Relaxed structures: Si2CO6

One point defect at a time was put into Si2CO6: Si-on-C antisite; H interstitial. The perfect cell has 36 atoms. Its lattice was held, and the atoms relaxed.

A neutral Si-on-C antisite in Si2CO6 (C2), 36-atom cell, relaxed in LDA (Quantum ESPRESSO):
36
Lattice="4.7884 5.0312 0.0003 -4.7884 5.0312 0.0003 0 -0.1623 7.4606" pbc="T T T"
C -2.235 5.031 0
C 2.546 5.031 0
O -3.033 3.902 0.127
O 1.752 3.938 0.293
O -1.441 5.23 1.106
O 3.35 5.331 1.074
O -0.239 2.666 1.343
O -0.306 7.65 1.311
Si 1.101 8.389 1.515
Si 1.15 3.376 1.704
Si -1.303 1.652 1.981
Si -1.27 6.573 2.03
O 2.072 7.353 2.234
O 2.141 2.297 2.371
O -3.77 4.662 2.443
O 0.95 4.675 2.654
O -0.792 1.192 3.432
O -0.652 6.043 3.448
Si -4.661 4.95 3.731
C 0.143 4.95 3.731
O -0.652 3.857 4.013
O -0.792 8.708 4.029
O 0.95 5.225 4.808
O -3.77 5.238 5.018
O 2.141 7.604 5.09
O 2.072 2.547 5.227
Si -1.27 3.327 5.431
Si -1.303 8.248 5.48
Si 1.15 6.524 5.758
Si 1.101 1.511 5.946
O -0.239 7.234 6.118
O -0.306 2.25 6.15
O 3.35 4.57 6.387
O -1.441 4.67 6.356
O 1.752 5.962 7.168
O -3.033 5.998 7.334

A neutral H interstitial in Si2CO6 (C2), 36-atom cell, spin-polarized, relaxed in LDA (Quantum ESPRESSO):
37
Lattice="4.7884 5.0312 0.0003 -4.7884 5.0312 0.0003 0 -0.1623 7.4606" pbc="T T T"
C 2.53 5.009 0.035
O 1.624 3.957 0.15
O -3.009 3.955 0.316
O -1.466 5.477 0.95
O 3.216 5.161 1.226
O -0.287 2.506 1.31
O -0.208 7.692 1.435
Si 1.04 3.368 1.548
Si 1.171 8.442 1.728
Si -1.33 6.709 1.993
Si -1.302 1.508 2.061
O 2.116 2.468 2.305
O 2.157 7.365 2.402
O 0.707 4.641 2.531
O -3.861 4.713 2.672
C -0.551 4.668 3.1
O -0.928 5.93 3.385
O -0.735 0.971 3.493
C -4.676 4.943 3.765
O -0.717 3.733 4.003
H 1.383 5.13 4.007
O -0.631 8.843 4.055
O -3.887 5.258 4.829
O 1.231 5.157 4.992
O 2.195 2.523 5.14
O 2.084 7.649 5.166
Si -1.32 3.346 5.441
Si -1.217 8.297 5.49
Si 1.094 1.541 5.763
Si 1.196 6.502 5.842
O -0.269 2.316 6.076
O -0.227 7.198 6.126
O -1.558 4.697 6.303
O 3.428 4.544 6.502
O -3.21 5.968 7.199
O 1.857 6.027 7.271
C -2.318 4.944 7.423
